Trigonal NbVCo6 from first principles

The starting structure is Materials Project mp-1220600.

VASP relaxed the atoms and the lattice in PBE, with PBE PAW potentials (V_pv, Co, Nb_pv), a 520 eV cutoff, Gaussian smearing of 0.1 eV and 6×6×6 k-points along the computed cell's own vectors. The spins are collinear and spin–orbit coupling is left out, so no moment has an orbital part. An atom's moment is the part within a sphere round it, so the atoms' moments needn't add up to the cell's.

Computing times, on virtual CPUs of a shared Intel Xeon server
Method | k-points | Work | Runs | Total CPU time
PBE (VASP) | 6×6×6 | 1 cell of 24 atoms, relaxed | 2 | 4.8 h
A total includes any relaxation, mostly from another method's geometry, and further runs for band edges, spin states, other properties or references, whose cells and meshes can differ.

The PBE formation energy is against the pure elements, each relaxed by the same method, and has no fitted corrections. In a test on known compounds, such values lay typically 0.05 eV per atom from measured enthalpies, and over 0.18 in one case of ten. It doesn't show whether the crystal is stable against other compounds.

The crystal is trigonal, R3m (No. 160, hexagonal axes), with a = 5.075 Å, c = 36.955 Å. These and the sites are of the conventional cell, and the computed one has 24 atoms.

Element | Site | Position | Spin moment in PBE (μB)
V | 3a | 0, 0, 0.6084 | 0.00
V | 3a | 0, 0, 0.9999 | 0.00
V | 3a | 0, 0, 0.5005 | −0.01
Co | 9b | 0.5073, 0.0147, 0.1127 | 0.00
Co | 9b | 0.3189, 0.1595, 0.2791 | 0.00
Co | 9b | 0.3486, 0.1743, 0.0536 | 0.00
Co | 9b | 0.1618, 0.3237, 0.2224 | 0.00
Co | 9b | 0.3312, 0.1656, 0.1673 | 0.01
Co | 9b | 0.1696, 0.3392, 0.3318 | −0.01
Nb | 3a | 0, 0, 0.3905 | 0.00
Nb | 3a | 0, 0, 0.8912 | 0.00
Nb | 3a | 0, 0, 0.1088 | 0.00

Net spin moment of the 24-atom cell: PBE gives 0.00 μB
Formation energy: PBE gives −0.146 eV/atom
Volume: PBE gives 11.45 Å³ per atom

In PBE the state given has no atom with a moment of 0.1 μB or more, and no gap or one of under 0.1 eV. Its spins started with sizes of 2.5 μB on V and 2.5 μB on Co. The crystal was relaxed from a start with parallel spins. No antiparallel start was tried, and one might keep its moments. The relaxation kept the symmetry of the atoms and their starting spins. Any distortions of under 0.02 Å were then averaged out.